Relaxed structures: MnAu5Al

In MnAu5Al, one Mn atom in 4 was replaced by Co, Zn or Re. All runs used one cell of 28 atoms, in which the atoms and the lattice relaxed.

Co substituting for Mn in MnAu5Al (P4/mmm), 1 in 4, spin-polarized, relaxed in r2SCAN:
{"group": "I4/mmm", "cell": {"a": 5.926, "c": 27.969}, "sites": [["Al", "8g", 0, 0.5, 0.1243], ["Au", "4c", 0, 0.5, 0], ["Au", "4d", 0, 0.5, 0.25], ["Au", "16m", 0.2475, 0.2475, 0.07], ["Au", "16m", 0.25, 0.25, 0.1789], ["Co", "2a", 0, 0, 0], ["Mn", "2b", 0, 0, 0.5], ["Mn", "4e", 0, 0, 0.2501]]}

Co substituting for Mn in MnAu5Al (P4/mmm), 1 in 4, spin-polarized, relaxed in PBEsol:
{"group": "I4/mmm", "cell": {"a": 5.855, "c": 27.814}, "sites": [["Al", "8g", 0, 0.5, 0.1242], ["Au", "4c", 0, 0.5, 0], ["Au", "4d", 0, 0.5, 0.25], ["Au", "16m", 0.2468, 0.2468, 0.0692], ["Au", "16m", 0.2499, 0.2499, 0.3205], ["Co", "2a", 0, 0, 0], ["Mn", "2b", 0, 0, 0.5], ["Mn", "4e", 0, 0, 0.25]]}

Zn substituting for Mn in MnAu5Al (P4/mmm), 1 in 4, spin-polarized, relaxed in r2SCAN:
{"group": "I4/mmm", "cell": {"a": 5.934, "c": 27.976}, "sites": [["Al", "8g", 0, 0.5, 0.1247], ["Au", "4c", 0, 0.5, 0], ["Au", "4d", 0, 0.5, 0.25], ["Au", "16m", 0.2492, 0.2492, 0.0704], ["Au", "16m", 0.2499, 0.2499, 0.179], ["Mn", "2b", 0, 0, 0.5], ["Mn", "4e", 0, 0, 0.2502], ["Zn", "2a", 0, 0, 0]]}

Zn substituting for Mn in MnAu5Al (P4/mmm), 1 in 4, spin-polarized, relaxed in PBEsol:
{"group": "I4/mmm", "cell": {"a": 5.859, "c": 27.927}, "sites": [["Al", "8g", 0, 0.5, 0.1249], ["Au", "4c", 0, 0.5, 0], ["Au", "4d", 0, 0.5, 0.25], ["Au", "16m", 0.25, 0.25, 0.1798], ["Au", "16m", 0.25, 0.25, 0.43], ["Mn", "2b", 0, 0, 0.5], ["Mn", "4e", 0, 0, 0.2501], ["Zn", "2a", 0, 0, 0]]}

Re substituting for Mn in MnAu5Al (P4/mmm), 1 in 4, spin-polarized, relaxed in r2SCAN:
{"group": "I4/mmm", "cell": {"a": 5.927, "c": 28.11}, "sites": [["Al", "8g", 0, 0.5, 0.125], ["Au", "4c", 0, 0.5, 0], ["Au", "4d", 0, 0.5, 0.25], ["Au", "16m", 0.2473, 0.2473, 0.0709], ["Au", "16m", 0.2497, 0.2497, 0.3209], ["Mn", "2b", 0, 0, 0.5], ["Mn", "4e", 0, 0, 0.2494], ["Re", "2a", 0, 0, 0]]}

Re substituting for Mn in MnAu5Al (P4/mmm), 1 in 4, spin-polarized, relaxed in PBEsol:
{"group": "I4/mmm", "cell": {"a": 5.846, "c": 28.105}, "sites": [["Al", "8g", 0, 0.5, 0.1249], ["Au", "4c", 0, 0.5, 0], ["Au", "4d", 0, 0.5, 0.25], ["Au", "16m", 0.2471, 0.2471, 0.0701], ["Au", "16m", 0.2498, 0.2498, 0.3202], ["Mn", "2b", 0, 0, 0.5], ["Mn", "4e", 0, 0, 0.2494], ["Re", "2a", 0, 0, 0]]}
